Relaxed structures: BaCaSb4

Biaxial strain was applied to BaCaSb4 in the (100) plane. Positive strain is tensile. Indices refer to the conventional cell of the ordered crystal (Pm). The atoms and the rest of the lattice relaxed, so that the only stress is the imposed one.

BaCaSb4 (Pm), -1% biaxial strain in the (100) plane, relaxed in PBEsol (VASP):
{"group": "Pm", "cell": {"a": 4.79, "b": 4.275, "c": 9.175, "beta": 102.97}, "sites": [["Ba", "1b", 0.4069, 0.5, 0.2824], ["Ca", "1a", 0.5879, 0, 0.704], ["Sb", "1a", 0.1948, 0, 0.9606], ["Sb", "1a", 0.9675, 0, 0.419], ["Sb", "1b", 0.0614, 0.5, 0.6426], ["Sb", "1b", 0.7814, 0.5, 0.9913]]}

BaCaSb4 (Pm), -2% biaxial strain in the (100) plane, relaxed in PBEsol (VASP):
{"group": "Pm", "cell": {"a": 4.838, "b": 4.232, "c": 9.082, "beta": 102.85}, "sites": [["Ba", "1b", 0.4078, 0.5, 0.2838], ["Ca", "1a", 0.5884, 0, 0.7042], ["Sb", "1a", 0.1933, 0, 0.9611], ["Sb", "1a", 0.9651, 0, 0.4151], ["Sb", "1b", 0.0622, 0.5, 0.6423], ["Sb", "1b", 0.7832, 0.5, 0.9935]]}

BaCaSb4 (Pm), -3% biaxial strain in the (100) plane, relaxed in PBEsol (VASP):
{"group": "Pm", "cell": {"a": 4.888, "b": 4.189, "c": 8.99, "beta": 102.66}, "sites": [["Ba", "1b", 0.4083, 0.5, 0.2851], ["Ca", "1a", 0.5893, 0, 0.7047], ["Sb", "1a", 0.1915, 0, 0.9614], ["Sb", "1a", 0.9621, 0, 0.411], ["Sb", "1b", 0.063, 0.5, 0.6417], ["Sb", "1b", 0.7857, 0.5, 0.9961]]}

BaCaSb4 (Pm), -3% biaxial strain in the (100) plane, other dimensions held, relaxed in PBEsol (VASP):
{"group": "Pm", "cell": {"a": 4.737, "b": 4.189, "c": 8.99, "beta": 102.69}, "sites": [["Ba", "1b", 0.4045, 0.5, 0.2841], ["Ca", "1a", 0.5914, 0, 0.7027], ["Sb", "1a", 0.2024, 0, 0.9626], ["Sb", "1a", 0.9618, 0, 0.4149], ["Sb", "1b", 0.0658, 0.5, 0.6439], ["Sb", "1b", 0.7741, 0.5, 0.9918]]}
